Relaxed structures: In3AlAs4

In In3AlAs4, every As atom was replaced by P or Sb. Each began in the structure of In3AlAs4, and the atoms and the lattice relaxed within its symmetry.

In3AlAs4 (I-42m), relaxed in r2SCAN (our DFT code):
{"group": "I-42m", "cell": {"a": 5.996, "c": 11.977}, "sites": [["Al", "2a", 0, 0, 0], ["As", "8i", 0.237, 0.237, 0.8803], ["In", "2b", 0, 0, 0.5], ["In", "4d", 0, 0.5, 0.25]]}

In3AlAs4 (I-42m), relaxed in LDA (VASP):
{"group": "I-42m", "cell": {"a": 5.933, "c": 11.855}, "sites": [["Al", "2a", 0, 0, 0], ["As", "8i", 0.238, 0.238, 0.88], ["In", "2b", 0, 0, 0.5], ["In", "4d", 0, 0.5, 0.25]]}

In3AlAs4 (I-42m), relaxed in r2SCAN+D3(BJ)-ATM (our DFT code):
{"group": "I-42m", "cell": {"a": 5.974, "c": 11.931}, "sites": [["Al", "2a", 0, 0, 0], ["As", "8i", 0.237, 0.237, 0.8803], ["In", "2b", 0, 0, 0.5], ["In", "4d", 0, 0.5, 0.25]]}

In3AlAs4 (I-42m), relaxed in HSE06 (our DFT code):
{"group": "I-42m", "cell": {"a": 5.998, "c": 11.981}, "sites": [["Al", "2a", 0, 0, 0], ["As", "8i", 0.2374, 0.2374, 0.8802], ["In", "2b", 0, 0, 0.5], ["In", "4d", 0, 0.5, 0.25]]}

In3AlP4 (I-42m), relaxed in r2SCAN (our DFT code):
{"group": "I-42m", "cell": {"a": 5.796, "c": 11.573}, "sites": [["Al", "2a", 0, 0, 0], ["In", "2b", 0, 0, 0.5], ["In", "4d", 0, 0.5, 0.25], ["P", "8i", 0.2364, 0.2364, 0.8806]]}

In3AlP4 (I-42m), relaxed in LDA (VASP):
{"group": "I-42m", "cell": {"a": 5.732, "c": 11.45}, "sites": [["Al", "2a", 0, 0, 0], ["In", "2b", 0, 0, 0.5], ["In", "4d", 0, 0.5, 0.25], ["P", "8i", 0.2374, 0.2374, 0.8802]]}

In3AlP4 (I-42m), relaxed in r2SCAN+D3(BJ)-ATM (our DFT code):
{"group": "I-42m", "cell": {"a": 5.775, "c": 11.531}, "sites": [["Al", "2a", 0, 0, 0], ["In", "2b", 0, 0, 0.5], ["In", "4d", 0, 0.5, 0.25], ["P", "8i", 0.2365, 0.2365, 0.8806]]}

In3AlP4 (I-42m), relaxed in HSE06 (our DFT code):
{"group": "I-42m", "cell": {"a": 5.791, "c": 11.565}, "sites": [["Al", "2a", 0, 0, 0], ["In", "2b", 0, 0, 0.5], ["In", "4d", 0, 0.5, 0.25], ["P", "8i", 0.2368, 0.2368, 0.8804]]}

In3AlSb4 (I-42m), relaxed in r2SCAN (our DFT code):
{"group": "I-42m", "cell": {"a": 6.457, "c": 12.904}, "sites": [["Al", "2a", 0, 0, 0], ["In", "2b", 0, 0, 0.5], ["In", "4d", 0, 0.5, 0.25], ["Sb", "8i", 0.2394, 0.2394, 0.8792]]}

In3AlSb4 (I-42m), relaxed in LDA (VASP):
{"group": "I-42m", "cell": {"a": 6.373, "c": 12.742}, "sites": [["Al", "2a", 0, 0, 0], ["In", "2b", 0, 0, 0.5], ["In", "4d", 0, 0.5, 0.25], ["Sb", "8i", 0.2405, 0.2405, 0.8788]]}

In3AlSb4 (I-42m), relaxed in r2SCAN+D3(BJ)-ATM (our DFT code):
{"group": "I-42m", "cell": {"a": 6.429, "c": 12.849}, "sites": [["Al", "2a", 0, 0, 0], ["In", "2b", 0, 0, 0.5], ["In", "4d", 0, 0.5, 0.25], ["Sb", "8i", 0.2394, 0.2394, 0.8792]]}

In3AlSb4 (I-42m), relaxed in HSE06 (our DFT code):
{"group": "I-42m", "cell": {"a": 6.449, "c": 12.889}, "sites": [["Al", "2a", 0, 0, 0], ["In", "2b", 0, 0, 0.5], ["In", "4d", 0, 0.5, 0.25], ["Sb", "8i", 0.2396, 0.2396, 0.8792]]}

In3AlP4 (I-42m), held on the lattice of In3AlAs4, relaxed in r2SCAN (our DFT code):
{"group": "I-42m", "cell": {"a": 5.997, "c": 11.977}, "sites": [["Al", "2a", 0, 0, 0], ["In", "2b", 0, 0, 0.5], ["In", "4d", 0, 0.5, 0.25], ["P", "8i", 0.2365, 0.2365, 0.8804]]}

In3AlP4 (I-42m), held on the lattice of In3AlAs4, relaxed in LDA (VASP):
{"group": "I-42m", "cell": {"a": 5.934, "c": 11.856}, "sites": [["Al", "2a", 0, 0, 0], ["In", "2b", 0, 0, 0.5], ["In", "4d", 0, 0.5, 0.25], ["P", "8i", 0.2376, 0.2376, 0.88]]}

In3AlP4 (I-42m), held on the lattice of In3AlAs4, relaxed in r2SCAN+D3(BJ)-ATM (our DFT code):
{"group": "I-42m", "cell": {"a": 5.974, "c": 11.932}, "sites": [["Al", "2a", 0, 0, 0], ["In", "2b", 0, 0, 0.5], ["In", "4d", 0, 0.5, 0.25], ["P", "8i", 0.2365, 0.2365, 0.8804]]}

In3AlP4 (I-42m), held on the lattice of In3AlAs4, relaxed in HSE06 (our DFT code):
{"group": "I-42m", "cell": {"a": 5.998, "c": 11.981}, "sites": [["Al", "2a", 0, 0, 0], ["In", "2b", 0, 0, 0.5], ["In", "4d", 0, 0.5, 0.25], ["P", "8i", 0.2369, 0.2369, 0.8802]]}
